Relaxed structures: TiNi5

One point defect at a time was put into TiNi5: Ni vacancy (6-fold site); Ti vacancy; Ni-on-Ti antisite. The perfect cell has 24 atoms. Its lattice was held, and the atoms relaxed.

A neutral Ni vacancy (6-fold site) in TiNi5 (F-43m), 24-atom cell, relaxed in LDA (VASP):
{"group": "R3m", "cell": {"a": 9.064, "c": 11.101}, "sites": [["Ni", "3a", 0, 0, 0.2499], ["Ni", "9b", 0.0832, 0.1664, 0.7788], ["Ni", "9b", 0.1647, 0.0824, 0.4747], ["Ni", "9b", 0.1681, 0.3362, 0.9575], ["Ni", "9b", 0.1711, 0.3421, 0.5818], ["Ni", "18c", 0.0835, 0.416, 0.7908], ["Ti", "3a", 0, 0, 0.9967], ["Ti", "9b", 0.0075, 0.5037, 0.0019]]}

A neutral Ni vacancy (6-fold site) in TiNi5 (F-43m), 24-atom cell, relaxed in r2SCAN (our DFT code):
{"group": "R3m", "cell": {"a": 9.183, "c": 11.247}, "sites": [["Ni", "3a", 0, 0, 0.2492], ["Ni", "9b", 0.0833, 0.1665, 0.7799], ["Ni", "9b", 0.1646, 0.0823, 0.4727], ["Ni", "9b", 0.1677, 0.3353, 0.9575], ["Ni", "9b", 0.1706, 0.3412, 0.5821], ["Ni", "18c", 0.0835, 0.4159, 0.7912], ["Ti", "3a", 0, 0, 0.9975], ["Ti", "9b", 0.0072, 0.5036, 0.0018]]}

A neutral Ti vacancy in TiNi5 (F-43m), 24-atom cell, relaxed in LDA (VASP):
{"group": "P-43m", "cell": {"a": 6.409}, "sites": [["Ni", "4e", 0.2555, 0.2555, 0.7445], ["Ni", "4e", 0.3751, 0.3751, 0.3751], ["Ni", "12i", 0.1243, 0.1243, 0.3753], ["Ti", "3c", 0, 0.5, 0.5]]}

A neutral Ti vacancy in TiNi5 (F-43m), 24-atom cell, relaxed in r2SCAN (our DFT code):
{"group": "P-43m", "cell": {"a": 6.493}, "sites": [["Ni", "4e", 0.2559, 0.2559, 0.7441], ["Ni", "4e", 0.3752, 0.3752, 0.3752], ["Ni", "12i", 0.1243, 0.1243, 0.3757], ["Ti", "3c", 0, 0.5, 0.5]]}

A neutral Ni-on-Ti antisite in TiNi5 (F-43m), 24-atom cell, relaxed in LDA (VASP):
{"group": "P-43m", "cell": {"a": 6.409}, "sites": [["Ni", "1a", 0, 0, 0], ["Ni", "4e", 0.25, 0.25, 0.75], ["Ni", "4e", 0.3751, 0.3751, 0.3751], ["Ni", "12i", 0.1241, 0.1241, 0.3744], ["Ti", "3c", 0, 0.5, 0.5]]}

A neutral Ni-on-Ti antisite in TiNi5 (F-43m), 24-atom cell, relaxed in r2SCAN (our DFT code):
{"group": "P-43m", "cell": {"a": 6.493}, "sites": [["Ni", "1a", 0, 0, 0], ["Ni", "4e", 0.2502, 0.2502, 0.7498], ["Ni", "4e", 0.3752, 0.3752, 0.3752], ["Ni", "12i", 0.1241, 0.1241, 0.3746], ["Ti", "3c", 0, 0.5, 0.5]]}
